Relaxed structures: PtAg

One point defect at a time was put into PtAg: Pt-on-Ag antisite; Pt vacancy. The perfect cell has 32 atoms. Its lattice was held, and the atoms relaxed.

A neutral Pt-on-Ag antisite in PtAg (R-3m), 32-atom cell, relaxed in PBEsol (VASP):
{"group": "R-3m", "cell": {"a": 11.103, "c": 14.015}, "sites": [["Ag", "9e", 0, 0.5, 0], ["Ag", "18f", 0, 0.2505, 0], ["Ag", "18h", 0.0831, 0.1663, 0.6675], ["Pt", "3a", 0, 0, 0], ["Pt", "3b", 0, 0, 0.5], ["Pt", "9d", 0, 0.5, 0.5], ["Pt", "18g", 0, 0.2497, 0.5], ["Pt", "18h", 0.0832, 0.1664, 0.1644]]}

A neutral Pt vacancy in PtAg (R-3m), 32-atom cell, relaxed in PBEsol (VASP):
{"group": "R-3m", "cell": {"a": 11.103, "c": 14.015}, "sites": [["Ag", "3b", 0, 0, 0.5], ["Ag", "9d", 0, 0.5, 0.5], ["Ag", "18g", 0, 0.2499, 0.5], ["Ag", "18h", 0.0824, 0.1648, 0.162], ["Pt", "9e", 0, 0.5, 0], ["Pt", "18f", 0, 0.251, 0], ["Pt", "18h", 0.0836, 0.1672, 0.6685]]}
